Crystal record: Sr2ZrTaO6 (Fm-3m)

Sr2ZrTaO6 was built from Ba2ZrTaO6 (Fm-3m) by replacing Ba by Sr.

Structure relaxed by r2SCAN in our DFT code. Also run on that structure: RPA@r2SCAN (VASP). Relaxed separately: the machine-learned potential MACE-MPA-0.

Computing times, on virtual CPUs of a shared AMD EPYC server
Method | k-points | One run
r2SCAN (our DFT code) | 6×6×6 | 22 s on 1 CPU
r2SCAN+D3(BJ)-ATM (our DFT code) | 6×6×6 | 14 s on 1 CPU
HSE06 (our DFT code) | 6×6×6 | 34 s on 4 CPUs
RPA@r2SCAN (VASP) | n/a | not given
MACE-MPA-0 | n/a | under 1 s on 1 CPU
One run is the wall time to compute the 10-atom cell from scratch, at fixed geometry with those k-points, plus any analysis of its bands, orbitals and charges, which differs between methods. The RPA's time for a cell covers about twenty starts of its program, on the primitive cell and several k-meshes, which count as one run.

A machine-learned potential finds that this structure, once disturbed, distorts and gains at least 12 meV per atom. The RPA's numerical error is about 5 meV per atom in a crystal with a clear gap and 15 in one without, or at times three times that, so it doesn't resolve smaller differences. The density of states is a broadened average over interpolated bands, and can be 20% or more from the value at the Fermi level itself.

The crystal is cubic (Fm-3m). Its primitive cell in extended XYZ format, in Å:
10
Lattice="0 4.0894 4.0894 4.0894 0 4.0894 4.0894 4.0894 0" pbc="T T T"
O 2.089 4.089 4.089
O 6.089 4.089 4.089
O 4.089 2.089 4.089
O 4.089 6.089 4.089
O 4.089 4.089 2.089
O 4.089 4.089 6.089
Zr 0 0 0
Sr 2.045 2.045 2.045
Sr 6.134 6.134 6.134
Ta 4.089 4.089 4.089

Property | r2SCAN | RPA@r2SCAN | MACE-MPA-0
Formation energy (eV/atom) | −3.336 | −3.287 | −3.187
Volume per atom (Å³) | 13.68 | n/a | 14.00
Bulk modulus (GPa) | 181 | n/a | 160
Density of states within 0.4 eV of E_F (states/eV per atom) | 0.19 | n/a | n/a
Shear modulus (GPa) | 86 | n/a | 71
Debye temperature from elasticity (K) | 502 | n/a | 459

It has no band gap in r2SCAN, and the states at the Fermi level are mainly Ta d and Zr d. It has none in HSE06 either.

At 0 K, PBEsol in our DFT code finds it unstable, with imaginary vibration at the zone centre (down to 135i cm⁻¹).